Monoclinic Mo4SnSTe9 from first principles

This crystal was modelled from Hf4ZrSTe9 (Cm; itself made from HfTe2 by substitution) by replacing Hf by Mo, then replacing Zr by Sn.

How was it computed?
Structure relaxed by r2SCAN+rVV10 in our DFT code. Also run on that structure: the hybrid HSE06 (our DFT code). Relaxed separately: rVV10 (our DFT code).

Computing times, on virtual CPUs of a shared AMD EPYC server
Method | k-points | One run
r2SCAN+rVV10 (our DFT code) | 8×3×8 | 5.8 min on 4 CPUs
r2SCAN+rVV10 (VASP) | 8×3×8 | not given
rVV10 (our DFT code) | 8×3×8 | 2.4 min on 2 CPUs
r2SCAN+rVV10 (our DFT code, second run) | 8×3×8 | 3.5 min on 6 CPUs
HISS (our DFT code) | 8×3×8 | 4.1 min on 16 CPUs
HSE06 (our DFT code) | 8×3×8 | 2.4 min on 16 CPUs
One run is the wall time to compute the 15-atom cell from scratch, at fixed geometry with those k-points, plus any analysis of its bands, orbitals and charges, which differs between methods.

A machine-learned potential finds that this structure, once disturbed, distorts and gains at least 9 meV per atom. The formation energy's elemental references include the S8 molecule. HSE06 tends to make a metal's bands too wide and its moments too large, so a GGA is often nearer to measurement. The density of states is a broadened average over interpolated bands, and can be 20% or more from the value at the Fermi level itself.

Where are the atoms?
data_Mo4SnSTe9
_symmetry_space_group_name_H-M 'Cm'
_symmetry_Int_Tables_number 8
_cell_length_a 24.049
_cell_length_b 3.543
_cell_length_c 9.544
_cell_angle_alpha 90
_cell_angle_beta 95.61
_cell_angle_gamma 90
loop_
_atom_site_label
_atom_site_fract_x
_atom_site_fract_y
_atom_site_fract_z
S1 0.1605 0 0.8517
Sn1 0.196 0 0.6081
Te1 0.0082 0 0.7132
Te2 0.3919 0 0.4955
Te3 0.6027 0 0.5319
Te4 0.977 0 0.258
Te5 0.2282 0 0.3222
Te6 0.5955 0 0.1104
Te7 0.8122 0 0.0886
Te8 0.4285 0 0.9511
Te9 0.7912 0 0.6627
Mo1 0.0197 0 0.9916
Mo2 0.5856 0 0.8253
Mo3 0.8171 0 0.3738
Mo4 0.3857 0 0.2158

What does the calculation predict?
Method | Formation energy (eV/atom) | Volume per atom (Å³) | Density of states within 0.4 eV of E_F (states/eV per atom)
r2SCAN+rVV10 | −0.270 | 26.97 | 0.31
HSE06 | n/a | n/a | 0.22
rVV10 | −0.165 | 27.58 | 0.44

It has no band gap in r2SCAN+rVV10, and the states at the Fermi level are mainly Te p and Mo d. It has none in HISS or HSE06 either.